Pb2ClF5 (I4mm)

This crystal was modelled from PbF3 (Fm-3m) by replacing 16.7% of the F by Cl in an ordered pattern.

Structure relaxed by HSE06 in our DFT code. Also run on that structure: MS2 (VASP). Relaxed separately: r2SCAN (our DFT code) and the machine-learned potential PET-MAD-S 1.6.

Computing times, on virtual CPUs of a shared AMD EPYC server
Method | k-points | One run
HSE06 (our DFT code) | 8×8×8 | 44 s on 12 CPUs
HSE06 (VASP) | 3×3×3 | not given
r2SCAN (our DFT code) | 8×8×8 | 1.8 min on 1 CPU
MS2 (VASP) | 8×8×8 | not given
HISS (our DFT code) | 3×3×3 | 65 s on 1 CPU
PET-MAD-S 1.6 | n/a | under 1 s on 1 CPU
One run is the wall time to compute the 8-atom cell from scratch, at fixed geometry with those k-points, plus any analysis of its bands, orbitals and charges, which differs between methods. Semilocal runs correct the energies, forces and stresses of HSE06 (VASP) and HISS (our DFT code) for a coarse k-mesh, and a single run's time leaves them out.

Spin-orbit coupling is left out of the properties listed below, though the crystal holds Pb.

The crystal is tetragonal (I4mm). Its primitive cell in fractional coordinates:
a, b, c = 6.267, 6.703, 6.703 Å; α, β, γ = 55.74°, 62.13°, 62.13°
Cl 0.7673 0.2327 0.2327
F 0.2139 0.7861 0.7861
F 0.2493 0.7507 0.2222
F 0.7778 0.2222 0.7507
F 0.2493 0.2222 0.7507
F 0.7778 0.7507 0.2222
Pb 0.0079 0.9921 0.9921
Pb 0.4569 0.5431 0.5431

Pb has 1 Cl at 2.42 to 3.12 and 5 F at 2.07 to 2.44 Å.

At 0 K, PBEsol in our DFT code finds it unstable, with imaginary vibration at the zone centre (down to 41i cm⁻¹).

Band gap (eV): HSE06 gives 3.34, r2SCAN gives 2.41, MS2 gives 2.39
Formation energy (eV/atom): HSE06 gives −1.942, r2SCAN gives −2.059, PET-MAD-S 1.6 gives −2.071
Volume per atom (Å³): HSE06 gives 24.69, r2SCAN gives 24.44, PET-MAD-S 1.6 gives 24.71
Harmonic-mean electron mass (m_e): r2SCAN gives 0.544
Harmonic-mean hole mass (m_e): r2SCAN gives 0.85

In HSE06 the gap is indirect.